Crystal record: CrRu2 (C2/m)

The starting structure is a calculated one from the Alexandria database (agm003197093).

Structure relaxed by r2SCAN in the program VASP. Also run on that structure: rev-vdW-DF2 (VASP). Relaxed separately: PBEsol (GPAW) and the machine-learned potential PET-OMat-S.

Computing times, on virtual CPUs of a shared Intel Xeon server
Method | k-points | One run
r2SCAN (VASP) | 16×16×7 | not given
r2SCAN (GPAW) | 16×16×7 | 16 min on 8 CPUs
PBEsol (GPAW) | 16×16×7 | 5.1 min on 8 CPUs
rev-vdW-DF2 (VASP) | 16×16×7 | not given
revTPSS (VASP) | 16×16×7 | not given
rMGGAC (VASP) | 16×16×7 | not given
PET-OMat-S | n/a | under 1 s on 1 CPU
One run is the wall time to compute the 6-atom cell from scratch, at fixed geometry with those k-points, plus any analysis of its bands, orbitals and charges, which differs between methods.

The properties listed below are for a state with no moment on Cr. The density of states is a broadened average over interpolated bands, and can be 20% or more from the value at the Fermi level itself. The k-mesh alone can make changes of about 3% in the density of states, so its trend here is hardly resolved.

data_CrRu2
_symmetry_space_group_name_H-M 'C2/m'
_symmetry_Int_Tables_number 12
_cell_length_a 9.602
_cell_length_b 2.669
_cell_length_c 6.246
_cell_angle_alpha 90
_cell_angle_beta 104.57
_cell_angle_gamma 90
loop_
_atom_site_label
_atom_site_fract_x
_atom_site_fract_y
_atom_site_fract_z
Cr1 0.0349 0 0.2999
Ru1 0.3135 0 0.3702
Ru2 0.6377 0 0.0277

Property | Method and value
Formation energy (eV/atom) | r2SCAN gives 0.158, PBEsol gives 0.039, PET-OMat-S gives 0.052
Volume per atom (Å³) | r2SCAN gives 12.91, PBEsol gives 12.71, PET-OMat-S gives 13.15
Bulk modulus (GPa) | PET-OMat-S gives 261
Density of states at E_F (states/eV per atom) | r2SCAN gives 0.97, PBEsol gives 1.03, rev-vdW-DF2 gives 1.05

It has no band gap in r2SCAN, and the states at the Fermi level are mainly Cr d and Ru d.

At 0 K, PET-OMat-S finds no imaginary vibration in a supercell of 48 atoms. In r2SCAN it is unstable against its elements.